Relaxed structures: Ca3Au8Sn3

One point defect at a time was put into Ca3Au8Sn3: Sn-on-Ca antisite (next to 12 Au and 4 Sn); Au-on-Sn antisite (8-fold site); Au vacancy (10-fold site). The perfect cell has 28 atoms. Its lattice was held, and the atoms relaxed.

A neutral Sn-on-Ca antisite (next to 12 Au and 4 Sn) in Ca3Au8Sn3 (P-1), 28-atom cell, relaxed in r2SCAN:
28
Lattice="8.3938 2.3169 -0.095 3.0195 2.317 7.9281 0 -9.2677 0" pbc="T T T"
Ca 0 -4.634 0
Sn 0 0 0
Au 2.604 -6.895 0.239
Au 2.504 -2.363 0.244
Au 5.567 -6.952 1.049
Au 5.436 -2.329 1.132
Ca 3.6 -4.662 2.119
Ca 3.568 0.03 2.106
Au 6.711 -4.633 2.444
Au 6.7 -0.009 2.437
Sn 1.16 -6.949 2.478
Sn 1.16 -2.325 2.534
Au 8.383 -2.326 3.229
Au 8.407 2.32 3.244
Sn 5.707 -2.317 3.917
Sn 5.707 2.317 3.917
Au 3.007 -6.953 4.589
Au 3.03 -2.308 4.605
Sn 10.253 -2.309 5.299
Au 4.714 -4.625 5.396
Au 4.702 -0.001 5.389
Sn 10.253 2.315 5.355
Ca 7.845 -4.664 5.727
Ca 7.813 0.029 5.714
Au 5.977 -2.305 6.701
Au 5.846 2.318 6.784
Au 8.909 -2.271 7.589
Au 8.809 2.261 7.594

A neutral Sn-on-Ca antisite (next to 12 Au and 4 Sn) in Ca3Au8Sn3 (P-1), 28-atom cell, relaxed in PBEsol:
28
Lattice="8.3258 2.3009 -0.1079 2.982 2.3004 7.8413 -0.0001 -9.2033 0.0005" pbc="T T T"
Ca 0 -4.602 0
Sn 0 0 0
Au 2.655 -6.857 0.243
Au 2.554 -2.339 0.242
Au 5.53 -6.905 1.04
Au 5.39 -2.31 1.112
Ca 3.583 -4.626 2.125
Ca 3.547 0.027 2.109
Au 6.678 -4.596 2.371
Au 6.666 -0.012 2.357
Sn 1.188 -6.897 2.459
Sn 1.178 -2.308 2.5
Au 8.3 -2.308 3.147
Au 8.319 2.306 3.137
Sn 5.654 -2.301 3.867
Sn 5.654 2.301 3.867
Au 2.989 -6.908 4.596
Au 3.007 -2.294 4.587
Sn 10.13 -2.294 5.234
Sn 10.12 2.295 5.275
Au 4.642 -4.59 5.376
Au 4.63 -0.006 5.363
Ca 7.76 -4.629 5.625
Ca 7.725 0.024 5.609
Au 5.917 -2.292 6.622
Au 5.778 2.303 6.694
Au 8.753 -2.263 7.492
Au 8.653 2.255 7.491

A neutral Au-on-Sn antisite (8-fold site) in Ca3Au8Sn3 (P-1), 28-atom cell, relaxed in r2SCAN:
28
Lattice="8.3938 2.3169 -0.095 3.0195 2.317 7.9281 0 -9.2677 0" pbc="T T T"
Ca 0 -4.634 0
Ca 0 0 0
Au 2.616 -6.936 0.25
Au 2.59 -2.331 0.226
Au 5.494 -6.952 1.109
Au 5.437 -2.314 1.134
Ca 3.654 -4.671 2.23
Ca 3.641 0.037 2.197
Au 6.77 -4.665 2.392
Au 6.767 0.025 2.362
Sn 1.226 -6.943 2.521
Sn 1.213 -2.331 2.485
Au 8.407 -2.317 3.222
Au 8.406 2.311 3.154
Sn 5.707 -2.317 3.917
Au 5.707 2.317 3.917
Au 3.006 -2.316 4.612
Au 3.007 -6.945 4.679
Sn 10.2 -2.302 5.348
Sn 10.187 2.309 5.312
Au 4.643 0.031 5.441
Au 4.646 -4.659 5.471
Ca 7.773 -4.671 5.636
Ca 7.759 0.038 5.603
Au 5.976 -2.32 6.699
Au 5.919 2.318 6.724
Au 8.823 -2.303 7.607
Au 8.797 2.302 7.583

A neutral Au-on-Sn antisite (8-fold site) in Ca3Au8Sn3 (P-1), 28-atom cell, relaxed in PBEsol:
28
Lattice="8.3258 2.3009 -0.1079 2.982 2.3004 7.8413 -0.0001 -9.2033 0.0005" pbc="T T T"
Ca 0 -4.602 0
Ca 0 0 0
Au 2.647 -6.893 0.248
Au 2.631 -2.31 0.235
Au 5.46 -6.902 1.097
Au 5.414 -2.299 1.113
Ca 3.632 -4.643 2.214
Ca 3.621 0.041 2.189
Au 6.717 -4.63 2.33
Au 6.713 0.024 2.312
Sn 1.23 -6.901 2.496
Sn 1.224 -2.309 2.469
Au 8.316 -2.301 3.133
Au 8.307 2.294 3.093
Sn 5.654 -2.301 3.867
Au 5.654 2.301 3.867
Au 3.001 -6.896 4.641
Au 2.992 -2.301 4.601
Sn 10.078 2.299 5.238
Sn 10.084 -2.293 5.264
Au 4.594 -4.626 5.422
Au 4.59 0.028 5.404
Ca 7.686 -4.643 5.545
Ca 7.676 0.041 5.52
Au 5.894 -2.303 6.621
Au 5.847 2.3 6.636
Au 8.677 -2.292 7.499
Au 8.661 2.291 7.486

A neutral Au vacancy (10-fold site) in Ca3Au8Sn3 (P-1), 28-atom cell, relaxed in r2SCAN:
27
Lattice="8.3938 2.3169 -0.095 3.0195 2.317 7.9281 0 -9.2677 0" pbc="T T T"
Au 2.444 -2.282 0.102
Au 2.609 -6.972 0.211
Au 5.306 -2.31 0.967
Au 5.429 -6.952 1.256
Ca 3.548 -4.613 2.115
Ca 3.587 -0.02 2.152
Au 6.754 -4.616 2.34
Sn 1.097 -2.235 2.412
Sn 1.179 -7.015 2.481
Au 6.657 -0.001 2.654
Au 8.437 -2.318 3.083
Au 8.352 2.337 3.408
Sn 5.69 -2.397 3.817
Sn 5.698 -6.877 4.123
Au 2.995 -2.333 4.49
Au 2.982 -6.939 4.607
Sn 10.178 -2.303 5.275
Au 4.77 0.023 5.319
Sn 10.316 2.296 5.373
Au 4.63 -4.674 5.552
Ca 7.824 0.059 5.75
Ca 7.833 -4.707 5.773
Au 5.988 -2.323 6.636
Au 8.862 -2.39 7.589
Ca 3.003 -2.42 7.85
Au 9.163 2.381 7.768
Ca 3.093 -6.855 7.862

A neutral Au vacancy (10-fold site) in Ca3Au8Sn3 (P-1), 28-atom cell, relaxed in PBEsol:
27
Lattice="8.3258 2.3009 -0.1079 2.982 2.3004 7.8413 -0.0001 -9.2033 0.0005" pbc="T T T"
Au 2.489 -2.242 0.102
Au 2.655 -6.946 0.195
Au 5.293 -2.29 0.981
Au 5.398 -6.91 1.26
Ca 3.521 -4.58 2.089
Ca 3.554 -0.023 2.138
Au 6.703 -4.585 2.295
Sn 1.185 -6.958 2.436
Sn 1.098 -2.231 2.38
Au 6.595 -0.007 2.593
Au 8.343 -2.305 3.033
Au 8.255 2.322 3.279
Sn 5.638 -2.389 3.793
Sn 5.653 -6.835 4.116
Au 2.96 -2.321 4.466
Au 2.96 -6.887 4.56
Sn 10.064 -2.292 5.213
Au 4.695 0 5.271
Sn 10.186 2.287 5.27
Au 4.566 -4.618 5.492
Ca 7.757 -4.668 5.673
Ca 7.748 0.058 5.675
Au 5.93 -2.303 6.578
Au 8.722 -2.375 7.503
Au 9.038 2.365 7.654
Ca 3.067 -6.812 7.777
Ca 2.964 -2.386 7.758
